Relaxed structures: In6PNAs2Sb2

Shear strain was applied to In6PNAs2Sb2 between [100] and [010]. The strain is the decrease of the right angle between them, in hundredths of a radian. Indices refer to the conventional cell of the ordered crystal (Cm). Only the atoms relaxed in the strained cells.

In6PNAs2Sb2 (Cm), +1.2% shear strain between [100] and [010], relaxed in r2SCAN (VASP):
12
Lattice="0.0252 4.2423 -0.0001 -1.9481 -0.0117 8.3862 9.2323 -2.0651 -0.0197" pbc="T T T"
In 4.458 2.154 0.682
P 5.868 0.031 1.192
In 0.836 0.015 2.358
Sb 2.562 2.129 2.796
In 6.474 0.045 3.723
Sb 8.217 2.163 4.342
In 3.13 2.142 5.57
As 4.669 0.018 5.675
In 0.477 0.013 6.842
N 1.534 2.139 7.08
In 5.942 0.036 7.967
As -1.784 -0.022 8.262

In6PNAs2Sb2 (Cm), +1.2% shear strain between [100] and [010], relaxed in PBEsol (VASP):
12
Lattice="0.0252 4.2002 0 -1.93 -0.0116 8.3452 9.2237 -2.0446 -0.0017" pbc="T T T"
In 4.454 2.133 0.689
P 5.868 0.03 1.189
In 0.803 0.015 2.35
Sb 2.558 2.106 2.792
In 6.473 0.046 3.698
Sb 8.216 2.141 4.376
As 4.681 0.017 5.645
In 3.131 2.121 5.552
In 0.526 0.017 6.832
N 1.545 2.117 7.058
In 5.952 0.036 7.93
As -1.755 -0.023 8.209

In6PNAs2Sb2 (Cm), +2.4% shear strain between [100] and [010], relaxed in r2SCAN (VASP):
12
Lattice="0.0504 4.2423 -0.0001 -1.9481 -0.0234 8.3862 9.2197 -2.0091 -0.0197" pbc="T T T"
In 4.47 2.187 0.682
P 5.868 0.061 1.191
In 0.837 0.032 2.358
Sb 2.574 2.138 2.796
In 6.474 0.089 3.722
Sb 8.229 2.203 4.342
In 3.142 2.163 5.57
As 4.669 0.035 5.675
In 0.476 0.025 6.842
N 1.547 2.156 7.08
In 5.942 0.075 7.966
As -1.784 -0.043 8.263

In6PNAs2Sb2 (Cm), +2.4% shear strain between [100] and [010], relaxed in PBEsol (VASP):
12
Lattice="0.0504 4.2002 0 -1.93 -0.0232 8.3452 9.2112 -1.9892 -0.0017" pbc="T T T"
In 4.467 2.165 0.689
P 5.869 0.058 1.189
In 0.802 0.03 2.35
Sb 2.571 2.113 2.792
In 6.473 0.092 3.698
Sb 8.229 2.183 4.376
As 4.681 0.033 5.644
In 3.144 2.141 5.552
In 0.526 0.032 6.832
N 1.558 2.134 7.058
In 5.952 0.073 7.93
As -1.755 -0.045 8.21

In6PNAs2Sb2 (Cm), +3.6% shear strain between [100] and [010], relaxed in r2SCAN (VASP):
12
Lattice="0.0756 4.2423 -0.0002 -1.9481 -0.0351 8.3862 9.2071 -1.9531 -0.0196" pbc="T T T"
In 4.484 2.219 0.681
P 5.868 0.091 1.194
In 0.836 0.046 2.356
Sb 2.587 2.145 2.794
In 6.474 0.134 3.725
Sb 8.244 2.244 4.342
In 3.154 2.186 5.568
As 4.669 0.055 5.676
In 0.476 0.038 6.842
N 1.561 2.174 7.08
In 5.941 0.11 7.968
As -1.708 4.177 8.261

In6PNAs2Sb2 (Cm), +3.6% shear strain between [100] and [010], relaxed in PBEsol (VASP):
12
Lattice="0.0756 4.2002 0 -1.93 -0.0347 8.3452 9.1986 -1.9337 -0.0017" pbc="T T T"
In 4.479 2.197 0.688
P 5.868 0.088 1.189
In 0.801 0.046 2.351
Sb 2.583 2.121 2.791
In 6.472 0.136 3.697
Sb 8.241 2.222 4.377
As 4.681 0.051 5.644
In 3.156 2.163 5.552
In 0.526 0.051 6.833
N 1.571 2.151 7.058
In 5.952 0.106 7.93
As -1.678 4.13 8.21
